Crystal record: Ag3ScCl6 (R-3)

Ag3ScCl6 was derived from Na3ScCl6 (R-3) by replacing Na by Ag.

How was it computed?
r2SCAN: meta-GGA DFT (our DFT code), gave the structure
HSE06: hybrid DFT (VASP), at the r2SCAN geometry
PBEsol: plane-wave DFT (our DFT code), relaxed for itself

Computing times, on virtual CPUs of a shared AMD EPYC server
Method | k-points | One run
r2SCAN (our DFT code) | 4×4×4 | 32 s on 1 CPU
PBEsol (our DFT code) | 4×4×4 | 19 s on 1 CPU
r2SCAN+D3(BJ)-ATM (our DFT code) | 4×4×4 | 18 s on 1 CPU
M06-2X (VASP) | 2×2×2 | not given
HSE06 (VASP) | 2×2×2 | not given
HSE06+BSE (VASP) | 4×4×4 | not given
One run is the wall time to compute the 10-atom cell from scratch, at fixed geometry with those k-points, plus any analysis of its bands, orbitals and charges, which differs between methods. The time of a method with +BSE in its name includes its semilocal bands and screening, but not the run whose gap it borrows.

Where are the atoms?
The crystal is trigonal (R-3). Its primitive cell in extended XYZ format, in Å:
10
Lattice="3.4022 1.9642 5.8936 -3.4022 1.9642 5.8936 0 -3.9285 5.8936" pbc="T T T"
Ag 0 0 0
Ag 0 0 12.494
Ag 0 0 5.187
Cl 2.034 0.125 7.392
Cl -2.034 -0.125 10.289
Cl -0.909 -1.823 7.392
Cl 0.909 1.823 10.289
Cl -1.125 1.699 7.392
Cl 1.125 -1.699 10.289
Sc 0 0 8.84

Sc has 6 Cl at 2.50 Å; Ag has 6 Cl at 2.62 to 3.00 Å.

What does the calculation predict?
Property | r2SCAN | HSE06 | PBEsol
Band gap (eV) | 3.09 | 4.31 | 2.59
Formation energy (eV/atom) | −1.355 | n/a | −1.125
Volume per atom (Å³) | 23.63 | n/a | 22.55
Mean static permittivity | 11.1 | n/a | 11.8
Bulk modulus (GPa) | n/a | n/a | 43

In r2SCAN the gap is nearly direct; the valence edge is mainly Cl p and Ag d; the conduction edge is mainly Sc d. M06-2X typically makes a semiconductor's gap 2.3 eV too wide. The hybrid M06-2X in the program VASP disagrees on the band gap, giving 7.26 eV. BEEF-vdW in the program VASP has no result, as it relaxes the crystal to another structure. Excitons were added by the Bethe-Salpeter equation (HSE06+BSE, in VASP), on PBEsol bands moved rigidly to the gap of HSE06. In tests, such excitons' binding energies lay up to 35% above those of published calculations. The ions are held still. In a polar crystal their screening weakens the real binding, at times severalfold if it is well under 1 eV. The equation's k-mesh and limited bands can put its refractive index 5% off, or 10% near the absorption edge. HSE06's gap is often 1 to 3 eV too narrow in a wide-gap crystal, and about 1 eV in a thin film, which puts the excitons too low by as much, and an index up to 15% too high. In HSE06+BSE, the lowest direct exciton's binding energy is 0.66 eV, the lowest bright exciton's energy is 3.81 eV and the mean refractive index at 589 nm is 2.17. The binding energy counts from the smallest direct gap, and that exciton is dark or weak.

What is known of its stability?
At 0 K, r2SCAN finds no imaginary vibration at the zone centre.